Relaxed structures: MgCu2O3

Films of MgCu2O3 with (100) faces were cut to different thicknesses. Each has the bulk's composition, and bare surfaces. The in-plane lattice was held at the bulk's, and all atoms relaxed.

The (100) surface of MgCu2O3 (Pmmn), 4.0 Å film, relaxed in PBEsol (VASP):
12
Lattice="3.1799 0 0 0 9.3184 0 0 0 15.0105" pbc="T T F"
O 3.057 3.311 6.42
O 3.057 6.007 6.42
O 1.305 0 6.455
Cu 0.39 1.573 6.598
Mg 1.455 4.659 6.557
Cu 0.39 7.746 6.598
Cu 2.79 3.086 8.413
Cu 2.79 6.232 8.413
Mg 1.724 0 8.454
O 0.123 1.348 8.591
O 1.875 4.659 8.556
O 0.123 7.971 8.591

The (100) surface of MgCu2O3 (Pmmn), 6.0 Å film, relaxed in PBEsol (VASP):
18
Lattice="3.1799 0 0 0 9.3184 0 0 0 17.021" pbc="T T F"
O 1.372 0 6.426
Cu 0.432 1.551 6.481
Mg 1.357 4.659 6.548
Cu 0.432 7.767 6.481
O 2.954 3.289 6.552
O 2.954 6.03 6.552
Mg 1.833 0 8.511
O 0.249 1.363 8.511
Cu 2.793 3.15 8.511
O 1.672 4.659 8.511
Cu 2.793 6.168 8.511
O 0.249 7.955 8.511
Cu 0.432 1.551 10.54
O 2.954 3.289 10.469
Mg 1.357 4.659 10.473
O 2.954 6.03 10.469
Cu 0.432 7.767 10.54
O 1.372 0 10.595

The (100) surface of MgCu2O3 (Pmmn), 8.0 Å film, relaxed in PBEsol (VASP):
24
Lattice="3.1799 0 0 0 9.3184 0 0 0 19.0315" pbc="T T F"
Cu 0.441 1.573 6.429
Cu 0.441 7.745 6.429
O 1.337 0 6.476
O 2.94 3.29 6.538
Mg 1.343 4.659 6.537
O 2.94 6.029 6.538
Mg 1.917 0 8.442
Cu 2.77 3.17 8.48
O 1.637 4.659 8.534
Cu 2.77 6.149 8.48
O 0.334 1.425 8.634
O 0.334 7.894 8.634
O 2.846 3.235 10.397
O 2.846 6.084 10.397
O 1.543 0 10.498
Cu 0.41 1.489 10.552
Mg 1.263 4.659 10.589
Cu 0.41 7.829 10.552
Mg 1.837 0 12.495
O 0.24 1.37 12.494
O 0.24 7.949 12.494
Cu 2.739 3.086 12.603
O 1.843 4.659 12.556
Cu 2.739 6.233 12.603
